Relaxed structures: BN

Sheets with different numbers of (0001) layers were taken from layered BN, stacked as in the bulk. Each sheet stands free in vacuum, and its atoms and in-plane lattice relaxed.

A sheet of BN (R3m), 5 layers, relaxed in LDA (Quantum ESPRESSO):
10
Lattice="2.4913 0 0 -1.2457 2.1575 0 0 0 25.9542" pbc="T T F"
B 0 0 6.512
N 1.246 0.719 6.509
N 0 0 9.736
B 0 1.438 9.737
B 1.246 0.719 12.977
N 0 1.438 12.976
B 0 0 16.217
N 1.246 0.719 16.216
N 0 0 19.447
B 0 1.438 19.445
